Relaxed structures: TiCrP

In TiCrP, every Ti atom was replaced by V or Nb. Each began in the structure of TiCrP, and the atoms and the lattice relaxed within its symmetry.

VCrP (P-62m), relaxed in PBEsol:
{"group": "P-62m", "cell": {"a": 6.221, "c": 3.118}, "sites": [["Cr", "3g", 0, 0.7429, 0.5], ["P", "1a", 0, 0, 0], ["P", "2d", "1/3", "2/3", 0.5], ["V", "3f", 0, 0.4023, 0]]}

NbCrP (P-62m), spin-polarized, relaxed in r2SCAN:
{"group": "P-62m", "cell": {"a": 6.443, "c": 3.321}, "sites": [["Cr", "3g", 0, 0.7501, 0.5], ["Nb", "3f", 0, 0.4043, 0], ["P", "1a", 0, 0, 0], ["P", "2d", "1/3", "2/3", 0.5]]}

VCrP (P-62m), held on the lattice of TiCrP, relaxed in r2SCAN:
{"group": "P-62m", "cell": {"a": 6.378, "c": 3.226}, "sites": [["Cr", "3g", 0, 0.7442, 0.5], ["P", "1a", 0, 0, 0], ["P", "2d", "1/3", "2/3", 0.5], ["V", "3f", 0, 0.4015, 0]]}

VCrP (P-62m), held on the lattice of TiCrP, relaxed in PBEsol:
{"group": "P-62m", "cell": {"a": 6.344, "c": 3.2}, "sites": [["Cr", "3g", 0, 0.744, 0.5], ["P", "1a", 0, 0, 0], ["P", "2d", "1/3", "2/3", 0.5], ["V", "3f", 0, 0.402, 0]]}
